Relaxed structures: La2O3

The crystal structure of La2O3 was changed from P-3m1 to R-3c or R-3. The composition was held, and the atoms and the lattice relaxed within each structure's symmetry.

La2O3 (P-3m1), relaxed in BEEF-vdW (VASP):
{"group": "P-3m1", "cell": {"a": 3.951, "c": 6.23}, "sites": [["La", "2d", "1/3", "2/3", 0.2472], ["O", "1a", 0, 0, 0], ["O", "2d", "1/3", "2/3", 0.6459]]}

La2O3 (P-3m1), relaxed in r2SCAN+rVV10 (our DFT code):
{"group": "P-3m1", "cell": {"a": 3.929, "c": 6.074}, "sites": [["La", "2d", "1/3", "2/3", 0.2451], ["O", "1a", 0, 0, 0], ["O", "2d", "1/3", "2/3", 0.6468]]}

La2O3 (P-3m1), relaxed in AM05 (SIESTA):
{"group": "P-3m1", "cell": {"a": 3.919, "c": 6.07}, "sites": [["La", "2d", "1/3", "2/3", 0.2459], ["O", "1a", 0, 0, 0], ["O", "2d", "1/3", "2/3", 0.646]]}

La2O3 (R-3c), relaxed in r2SCAN+rVV10 (our DFT code):
{"group": "R-3c", "cell": {"a": 6.244, "c": 15.455}, "sites": [["La", "12c", 0, 0, 0.1365], ["O", "18e", 0, 0.2848, 0.75]]}

La2O3 (R-3), relaxed in BEEF-vdW (VASP):
{"group": "R-3", "cell": {"a": 6.31, "c": 16.76}, "sites": [["La", "3a", 0, 0, 0], ["La", "3b", 0, 0, 0.5], ["La", "6c", 0, 0, 0.2084], ["O", "18f", 0.0185, 0.7192, 0.098]]}

La2O3 (R-3), relaxed in r2SCAN+rVV10 (our DFT code):
{"group": "R-3", "cell": {"a": 6.259, "c": 16.486}, "sites": [["La", "3a", 0, 0, 0], ["La", "3b", 0, 0, 0.5], ["La", "6c", 0, 0, 0.2095], ["O", "18f", 0.0194, 0.2985, 0.0984]]}

La2O3 (R-3), relaxed in AM05 (SIESTA):
{"group": "R-3", "cell": {"a": 6.233, "c": 16.66}, "sites": [["La", "3a", 0, 0, 0], ["La", "3b", 0, 0, 0.5], ["La", "6c", 0, 0, 0.2069], ["O", "18f", 0.0199, 0.7234, 0.0991]]}
